Relaxed structures: Ta5Al2C3

The amount of Ge in Ta5Al2C3 was varied, by putting it in place of one Al atom in cells of 30 and 20 atoms. In each cell the atoms and the lattice relaxed.

Ta5Al2C3 (R-3m), relaxed in PBE (VASP):
{"group": "R-3m", "cell": {"a": 3.1, "c": 49.869}, "sites": [["Al", "6c", 0, 0, 0.4033], ["C", "3a", 0, 0, 0], ["C", "6c", 0, 0, 0.1402], ["Ta", "3b", 0, 0, 0.5], ["Ta", "6c", 0, 0, 0.2185], ["Ta", "6c", 0, 0, 0.3083]]}

Ta5Al2C3 (R-3m), relaxed in SCAN (VASP):
{"group": "R-3m", "cell": {"a": 3.07, "c": 49.508}, "sites": [["Al", "6c", 0, 0, 0.4033], ["C", "3a", 0, 0, 0], ["C", "6c", 0, 0, 0.1402], ["Ta", "3b", 0, 0, 0.5], ["Ta", "6c", 0, 0, 0.2186], ["Ta", "6c", 0, 0, 0.3083]]}

Ge substituting for Al in Ta5Al2C3 (R-3m), 16.7% Ge, relaxed in PBE (VASP):
30
Lattice="0.0002 5.3859 0 4.6644 -2.6928 0 -1.5549 -0.8977 -16.4625" pbc="T T T"
Ta 0 0 -15.243
Ta 3.11 0 -15.237
Ta 1.555 2.693 -15.243
Al 3.11 -1.8 -13.017
Al 1.551 0.9 -13.017
Al 0.004 3.593 -13.016
Ta 0 0.001 -10.786
Ta 3.108 -0.001 -10.788
Ta 1.556 2.692 -10.786
C 1.555 -0.898 -9.531
C 0 1.795 -9.531
C 3.109 1.795 -9.531
Ta 3.109 -1.795 -8.217
Ta 1.555 0.898 -8.217
Ta 0 3.591 -8.232
C 0 0.002 -6.903
C 3.108 -0.001 -6.903
C 1.556 2.692 -6.903
Ta 1.543 -0.905 -5.638
Ta 0 1.81 -5.638
Ta 3.122 1.788 -5.638
Al 3.11 -1.795 -3.453
Al 1.555 0.898 -3.453
Ge 0.001 3.591 -3.443
Ta 1.549 -0.901 -1.27
Ta 0 1.802 -1.27
Ta 3.116 1.792 -1.27
C 0 0 -0.022
C 3.109 0 -0.023
C 1.555 2.693 -0.022

Ge substituting for Al in Ta5Al2C3 (R-3m), 16.7% Ge, relaxed in SCAN (VASP):
30
Lattice="0.0008 5.3326 0.0002 4.6185 -2.6656 0.0002 -1.5408 -0.8896 -16.3335" pbc="T T T"
Ta -0.001 0 -15.12
Ta 3.078 0 -15.112
Ta 1.539 2.666 -15.119
Al 3.079 -1.782 -12.917
Al 1.535 0.891 -12.917
Al 0.004 3.557 -12.916
Ta 0 0.003 -10.707
Ta 3.077 -0.001 -10.709
Ta 1.542 2.665 -10.707
C 1.541 -0.887 -9.459
C 0.001 1.778 -9.459
C 3.08 1.778 -9.459
Ta 3.079 -1.777 -8.151
Ta 1.54 0.889 -8.151
Ta 0.001 3.555 -8.175
C -0.001 0.001 -6.848
C 3.077 -0.001 -6.848
C 1.541 2.665 -6.848
Ta 1.522 -0.899 -5.587
Ta 0 1.796 -5.586
Ta 3.096 1.768 -5.586
Al 3.078 -1.777 -3.423
Al 1.539 0.888 -3.423
Ge 0 3.555 -3.412
Ta 1.53 -0.894 -1.263
Ta -0.001 1.787 -1.264
Ta 3.087 1.772 -1.264
C -0.001 0 -0.022
C 3.078 0 -0.023
C 1.539 2.666 -0.022

Ge substituting for Al in Ta5Al2C3 (R-3m), 25% Ge, relaxed in PBE (VASP):
20
Lattice="1.5584 -2.6992 0 -1.5584 -2.6992 0 1.5584 0.8997 -32.8093" pbc="T T T"
Ta 1.558 -0.9 -31.679
Al 1.558 -2.699 -29.449
Ta 1.558 -0.9 -27.225
C 0 -1.799 -25.964
Ta 1.558 -2.699 -24.651
C 1.558 -0.9 -23.337
Ta 0 -1.799 -22.076
Al 1.558 -2.699 -19.849
Ta 0 -1.799 -17.618
C 0 -3.599 -16.377
Ta 1.558 -2.699 -15.135
Al 0 -1.799 -12.905
Ta 1.558 -2.699 -10.674
C 0 -3.599 -9.424
Ta 0 -1.799 -8.111
C 1.558 -2.699 -6.792
Ta 0 -3.599 -5.547
Ge 0 -1.799 -3.429
Ta 0 -3.599 -1.342
C 1.558 -2.699 -0.103

Ge substituting for Al in Ta5Al2C3 (R-3m), 25% Ge, relaxed in SCAN (VASP):
20
Lattice="1.5431 -2.6727 0 -1.5431 -2.6727 0 1.5431 0.8909 -32.5488" pbc="T T T"
Ta 1.543 -0.891 -31.423
Al 1.543 -2.673 -29.218
Ta 1.543 -0.891 -27.018
C 0 -1.782 -25.764
Ta 1.543 -2.673 -24.462
C 1.543 -0.891 -23.158
Ta 0 -1.782 -21.902
Al 1.543 -2.673 -19.699
Ta 0 -1.782 -17.487
C 0 -3.564 -16.253
Ta 1.543 -2.673 -15.018
Al 0 -1.782 -12.802
Ta 1.543 -2.673 -10.59
C 0 -3.564 -9.344
Ta 0 -1.782 -8.038
C 1.543 -2.673 -6.728
Ta 0 -3.564 -5.482
Ge 0 -1.782 -3.39
Ta 0 -3.564 -1.336
C 1.543 -2.673 -0.1
